Trigonal In2Al4N3Sb3 from first principles

This crystal was built from Ga2Al4N3Sb3 (P3m1; itself made from AlN by substitution) by replacing Ga by In.

We optimised the atoms and lattice with plane-wave r2SCAN+rVV10 in our DFT code, keeping the symmetry. For comparison we relaxed it with rVV10 (our DFT code).

Computing times, on virtual CPUs of a shared Intel Xeon (Granite Rapids) server
Method | k-points | One run
r2SCAN+rVV10 (our DFT code) | 11×11×1 | 1.8 min on 1 CPU
r2SCAN+rVV10 (VASP) | 11×11×1 | not given
rVV10 (our DFT code) | 11×11×1 | 70 s on 1 CPU
r2SCAN (our DFT code) | 11×11×1 | 39 s on 1 CPU
One run is the wall time to compute the 12-atom cell from scratch, at fixed geometry with those k-points, plus any analysis of its bands, orbitals and charges, which differs between methods.

A machine-learned potential finds that this structure, once disturbed, distorts and gains at least 58 meV per atom. The density of states is a broadened average over interpolated bands, and can be 20% or more from the value at the Fermi level itself.

The crystal is trigonal (P3m1). Its primitive cell in extended XYZ format, in Å:
12
Lattice="3.2364 0 0 -1.6182 2.8028 0 0 0 24.6406" pbc="T T T"
N 0 0 8.404
N 1.618 0.934 10.742
N 0 0 23.388
Al 1.618 0.934 8.784
Al 0 0 11.092
Al 1.618 0.934 16.317
Al 0 0 21.583
In 0 0 5.989
In 1.618 0.934 24.409
Sb 1.618 0.934 2.573
Sb 0 0 13.946
Sb 1.618 0.934 19.342

Property | r2SCAN+rVV10 | rVV10
Formation energy (eV/atom) | −0.333 | −0.270
Volume per atom (Å³) | 18.63 | 19.73
Density of states within 0.4 eV of E_F (states/eV per atom) | 0.26 | 0.28

It has no band gap in r2SCAN+rVV10.